Relaxed structures: WMoO4

One point defect at a time was put into WMoO4: Mo vacancy; O interstitial. The perfect cell has 24 atoms. Its lattice was held, and the atoms relaxed.

A neutral Mo vacancy in WMoO4 (P-6m2), 24-atom cell, spin-polarized, relaxed in PBE+D3(BJ):
{"group": "P-6m2", "cell": {"a": 5.635, "c": 10.024}, "sites": [["Mo", "3k", 0.5104, 0.0207, 0.5], ["O", "2g", 0, 0, 0.1231], ["O", "2h", "1/3", "2/3", 0.383], ["O", "6n", 0.0002, 0.5001, 0.1229], ["O", "6n", 0.3607, 0.1803, 0.3807], ["W", "1c", "1/3", "2/3", 0], ["W", "3j", 0.3332, 0.1666, 0]]}

A neutral O interstitial in WMoO4 (P-6m2), 24-atom cell, relaxed in PBE+D3(BJ):
25
Lattice="5.6355 0 0 -2.8177 4.8805 0 0 0 10.0238" pbc="T T T"
W -0.012 0.326 0.099
W 2.829 0.326 0.099
W -1.409 2.698 0.051
W 1.409 2.751 0.085
O 0.028 1.945 1.337
O 2.79 1.945 1.337
O -1.409 4.344 1.254
O 1.409 4.368 1.327
O 1.409 2.137 3.766
O 4.227 2.137 3.762
O -0.004 4.574 3.763
O 2.822 4.574 3.763
Mo 0.001 1.321 4.982
Mo 2.817 1.321 4.982
Mo -1.409 3.76 4.988
Mo 1.409 3.763 4.984
O 1.409 2.138 6.208
O 4.227 2.117 6.197
O 0.005 4.581 6.202
O 2.812 4.581 6.202
O -1.409 3.585 8.291
O 1.409 0.07 8.655
O 0.006 1.884 8.903
O 2.812 1.884 8.903
O 1.409 4.385 8.883
